Relaxed structures: GeSiAs2O

Biaxial strain was applied to GeSiAs2O in the (100) plane. Positive strain is tensile. Indices refer to the conventional cell of the ordered crystal (Cc). The atoms and the rest of the lattice relaxed, so that the only stress is the imposed one.

GeSiAs2O (Cc), -1.2% biaxial strain in the (100) plane, relaxed in PBEsol (GPAW):
{"group": "Cc", "cell": {"a": 10.567, "b": 6.266, "c": 6.023, "beta": 90.45}, "sites": [["As", "4a", 0.145, 0.2026, 0.852], ["As", "4a", 0.3527, 0.2802, 0.335], ["Ge", "4a", 0.3504, 0.3377, 0.7385], ["O", "4a", 0.0074, 0.2628, 0.334], ["Si", "4a", 0.1444, 0.1642, 0.2478]]}

GeSiAs2O (Cc), -2.4% biaxial strain in the (100) plane, relaxed in PBEsol (GPAW):
{"group": "Cc", "cell": {"a": 10.598, "b": 6.19, "c": 5.95, "beta": 90.46}, "sites": [["As", "4a", 0.1441, 0.2075, 0.8492], ["As", "4a", 0.3533, 0.2756, 0.3324], ["Ge", "4a", 0.3514, 0.3369, 0.7393], ["O", "4a", 0.0076, 0.2646, 0.338], ["Si", "4a", 0.1437, 0.1648, 0.2484]]}

GeSiAs2O (Cc), -3.6% biaxial strain in the (100) plane, relaxed in PBEsol (GPAW):
{"group": "Cc", "cell": {"a": 10.633, "b": 6.114, "c": 5.877, "beta": 90.46}, "sites": [["As", "4a", 0.1462, 0.2293, 0.1702], ["As", "4a", 0.3568, 0.2873, 0.6535], ["Ge", "4a", 0.1477, 0.1638, 0.76], ["O", "4a", 0.4923, 0.2341, 0.158], ["Si", "4a", 0.357, 0.335, 0.251]]}

GeSiAs2O (Cc), -3.6% biaxial strain in the (100) plane, other dimensions held, relaxed in PBEsol (GPAW):
{"group": "Cc", "cell": {"a": 10.538, "b": 6.114, "c": 5.877, "beta": 90.42}, "sites": [["As", "4a", 0.142, 0.2116, 0.8466], ["As", "4a", 0.3551, 0.2716, 0.3294], ["Ge", "4a", 0.3519, 0.3356, 0.7395], ["O", "4a", 0.0076, 0.2691, 0.3429], ["Si", "4a", 0.1433, 0.1659, 0.249]]}
